Computed properties of TiPdCuAu (I-4m2)

This crystal was derived from TiPdNiAu (I-4m2) by replacing Ni by Cu.

Our DFT code relaxed the cell in r2SCAN, with our DFT code's soft PAW datasets, plane waves to 500 eV, Gaussian smearing of 0.1 eV. A copy was also relaxed with the hybrid HSE06 (our DFT code) and PBEsol (our DFT code).

Computing times, on virtual CPUs of a shared AMD EPYC server
Method | k-points | One run
r2SCAN (our DFT code) | 13×13×13 | 1.7 min on 2 CPUs
PBEsol (our DFT code) | 13×13×13 | 1.8 min on 1 CPU
revTPSS (VASP) | 13×13×13 | not given
HSE06 (our DFT code) | 11×11×11 | 68 s on 16 CPUs
One run is the wall time to compute the 4-atom cell from scratch, at fixed geometry with those k-points, plus any analysis of its bands, orbitals and charges, which differs between methods.

r2SCAN tends to overstate a metal's moments. The plasma energy is the unscreened one, from the bands' slopes on the Fermi surface, which was sampled on a fine grid of its own, and not on the k-mesh. It is not the plasmon's energy, which is shifted by transitions between bands. Among metals that have been measured, Drude fits to optical data mostly come within 10% of such values for simple and noble metals. They are up to about 40% lower for transition metals and their compounds, and lower still for strongly correlated ones. The mean over directions is a root mean square, and can be far from the value in any one direction: here the values in the basal plane and along c differ by a factor of up to 1.9. Spin-orbit coupling can matter with Au: in tests on metals with 5d elements, it lowered the plasma energy by 5% typically and 17% at most. HSE06 tends to make a metal's bands too wide and its moments too large, so a GGA is often nearer to measurement. The spins were started parallel, and another order may lie lower.

The crystal is tetragonal (I-4m2). Its primitive cell in extended XYZ format, in Å:
4
Lattice="-1.9171 1.9171 4.0296 1.9171 -1.9171 4.0296 1.9171 1.9171 -4.0296" pbc="T T T"
Ti 0 0 0
Cu 1.917 0 2.015
Pd 0 1.917 2.015
Au 0 0 4.03

Property | r2SCAN | HSE06 | PBEsol
Formation energy (eV/atom) | −0.384 | −0.428 | −0.392
Spin moment per atom (μB) | 0.16 | 0.22 | 0.11
Volume per atom (Å³) | 14.81 | 14.96 | 14.49
Drude plasma energy (mean over directions), in eV | 4.01 | n/a | 3.47

It has no band gap in r2SCAN. It has none in HSE06 either.

At 0 K, r2SCAN finds no imaginary vibration at the zone centre.